Relaxed structures: Sc3Ru2Ir

One point defect at a time was put into Sc3Ru2Ir: Ir-on-Sc antisite (next to 8 Ru); Ru-on-Sc antisite (next to 4 Ir and 4 Ru); Ru vacancy. The perfect cell has 24 atoms. Its lattice was held, and the atoms relaxed.

Sc3Ru2Ir (P4/mmm), relaxed in PBEsol (VASP):
{"group": "P4/mmm", "cell": {"a": 3.17, "c": 9.537}, "sites": [["Ir", "1d", 0.5, 0.5, 0.5], ["Ru", "2h", 0.5, 0.5, 0.166], ["Sc", "1a", 0, 0, 0], ["Sc", "2g", 0, 0, 0.329]]}

A neutral Ir-on-Sc antisite (next to 8 Ru) in Sc3Ru2Ir (P4/mmm), 24-atom cell, relaxed in r2SCAN (VASP):
{"group": "I4/mmm", "cell": {"a": 6.4, "c": 19.24}, "sites": [["Ir", "2a", 0, 0, 0], ["Ir", "8f", 0.25, 0.25, 0.25], ["Ru", "16m", 0.2464, 0.2464, 0.081], ["Sc", "2b", 0, 0, 0.5], ["Sc", "4c", 0, 0.5, 0], ["Sc", "4e", 0, 0, 0.1622], ["Sc", "4e", 0, 0, 0.333], ["Sc", "8g", 0, 0.5, 0.1648]]}

A neutral Ir-on-Sc antisite (next to 8 Ru) in Sc3Ru2Ir (P4/mmm), 24-atom cell, relaxed in PBEsol (VASP):
{"group": "I4/mmm", "cell": {"a": 6.339, "c": 19.074}, "sites": [["Ir", "2a", 0, 0, 0], ["Ir", "8f", 0.25, 0.25, 0.25], ["Ru", "16m", 0.247, 0.247, 0.0811], ["Sc", "2b", 0, 0, 0.5], ["Sc", "4c", 0, 0.5, 0], ["Sc", "4e", 0, 0, 0.162], ["Sc", "4e", 0, 0, 0.333], ["Sc", "8g", 0, 0.5, 0.1647]]}

A neutral Ru-on-Sc antisite (next to 4 Ir and 4 Ru) in Sc3Ru2Ir (P4/mmm), 24-atom cell, relaxed in r2SCAN (VASP):
{"group": "I4mm", "cell": {"a": 6.4, "c": 19.24}, "sites": [["Ir", "8c", 0.2457, 0.2457, 0.2485], ["Ru", "2a", 0, 0, 0.1587], ["Ru", "8c", 0.2448, 0.2448, 0.0862], ["Ru", "8c", 0.2496, 0.2496, 0.4171], ["Sc", "2a", 0, 0, 0.3336], ["Sc", "2a", 0, 0, 0.4977], ["Sc", "2a", 0, 0, 0.6661], ["Sc", "2a", 0, 0, 0.8355], ["Sc", "2a", 0, 0, 0.9986], ["Sc", "4b", 0, 0.5, 0.1659], ["Sc", "4b", 0, 0.5, 0.3358], ["Sc", "4b", 0, 0.5, 0.4997]]}

A neutral Ru-on-Sc antisite (next to 4 Ir and 4 Ru) in Sc3Ru2Ir (P4/mmm), 24-atom cell, relaxed in PBEsol (VASP):
{"group": "I4mm", "cell": {"a": 6.339, "c": 19.074}, "sites": [["Ir", "8c", 0.2459, 0.2459, 0.2485], ["Ru", "2a", 0, 0, 0.1595], ["Ru", "8c", 0.2454, 0.2454, 0.0858], ["Ru", "8c", 0.2497, 0.2497, 0.4171], ["Sc", "2a", 0, 0, 0.3338], ["Sc", "2a", 0, 0, 0.4977], ["Sc", "2a", 0, 0, 0.6659], ["Sc", "2a", 0, 0, 0.8357], ["Sc", "2a", 0, 0, 0.9992], ["Sc", "4b", 0, 0.5, 0.1656], ["Sc", "4b", 0, 0.5, 0.3358], ["Sc", "4b", 0, 0.5, 0.4998]]}

A neutral Ru vacancy in Sc3Ru2Ir (P4/mmm), 24-atom cell, relaxed in r2SCAN (VASP):
{"group": "I4mm", "cell": {"a": 6.4, "c": 19.24}, "sites": [["Ir", "2a", 0, 0, 0.5002], ["Ir", "2a", 0, 0, 0.9985], ["Ir", "4b", 0, 0.5, 0.4992], ["Ru", "2a", 0, 0, 0.166], ["Ru", "2a", 0, 0, 0.6683], ["Ru", "2a", 0, 0, 0.8334], ["Ru", "4b", 0, 0.5, 0.1679], ["Ru", "4b", 0, 0.5, 0.3333], ["Sc", "8c", 0.2485, 0.2485, 0.7493], ["Sc", "8c", 0.2496, 0.2496, 0.9151], ["Sc", "8c", 0.2498, 0.2498, 0.5856]]}

A neutral Ru vacancy in Sc3Ru2Ir (P4/mmm), 24-atom cell, relaxed in PBEsol (VASP):
{"group": "I4mm", "cell": {"a": 6.339, "c": 19.074}, "sites": [["Ir", "2a", 0, 0, 0.5005], ["Ir", "2a", 0, 0, 0.9983], ["Ir", "4b", 0, 0.5, 0.4992], ["Ru", "2a", 0, 0, 0.1655], ["Ru", "2a", 0, 0, 0.6686], ["Ru", "2a", 0, 0, 0.8335], ["Ru", "4b", 0, 0.5, 0.168], ["Ru", "4b", 0, 0.5, 0.3333], ["Sc", "8c", 0.2491, 0.2491, 0.7495], ["Sc", "8c", 0.2498, 0.2498, 0.5856], ["Sc", "8c", 0.25, 0.25, 0.4147]]}
